Cubic Ba2UMgS6 from first principles

This crystal was derived from Ba2UMnO6 (Fm-3m) by replacing O by S, then replacing Mn by Mg.

Our DFT code relaxed the cell in PBEsol, with our DFT code's soft PAW datasets, plane waves to 420 eV, Gaussian smearing of 0.1 eV. That geometry also served for the hybrid HSE06 (our DFT code).

Computing times, on virtual CPUs of a shared AMD EPYC server
Method | k-points | One run
PBEsol (our DFT code) | 5×5×5 | 7.5 s on 1 CPU
r2SCAN (VASP) | 5×5×5 | not given
MGGAC (VASP) | 5×5×5 | not given
r2SCAN+SOC (VASP) | 5×5×5 | not given
N12-SX (VASP) | 3×3×3 | not given
HSE06 (our DFT code) | 5×5×5 | 2.2 min on 4 CPUs
One run is the wall time to compute the 10-atom cell from scratch, at fixed geometry with those k-points, plus any analysis of its bands, orbitals and charges, which differs between methods.

A machine-learned potential finds that this structure, once disturbed, distorts and gains at least 19 meV per atom. The formation energy's elemental references include the S8 molecule. Spin-orbit coupling is strong in a 5f shell, and a method leaves it out unless its name or settings say otherwise. Spin-orbit coupling splits 5f bands by about 1 eV, so the gaps, masses and densities of states of a method without it are rough. PBEsol: Without a Hubbard U, the 5f levels lie too near the Fermi level, and PBEsol's volumes for magnetic 5f compounds are typically 4 to 5% below the measured ones. HSE06: A partly filled 5f shell can settle in one of several states, which need not be the lowest, nor the same in every cell.

data_Ba2UMgS6
_symmetry_space_group_name_H-M 'Fm-3m'
_symmetry_Int_Tables_number 225
_cell_length_a 9.965
_cell_length_b 9.965
_cell_length_c 9.965
_cell_angle_alpha 90
_cell_angle_beta 90
_cell_angle_gamma 90
loop_
_atom_site_label
_atom_site_fract_x
_atom_site_fract_y
_atom_site_fract_z
S1 0 0 0.2508
Mg1 0 0 0.5
Ba1 0.25 0.25 0.25
U1 0 0 0

Property | Method and value
Band gap (eV) | PBEsol gives 0.57, HSE06 gives 1.69
Formation energy (eV/atom) | PBEsol gives −1.659
Volume per atom (Å³) | PBEsol gives 24.74
Bulk modulus (GPa) | PBEsol gives 61

In PBEsol the gap is direct; the valence edge is mainly S p; the conduction edge is mainly U f.

At 0 K, PBEsol finds it unstable, with imaginary vibration at the zone centre (down to 93i cm⁻¹).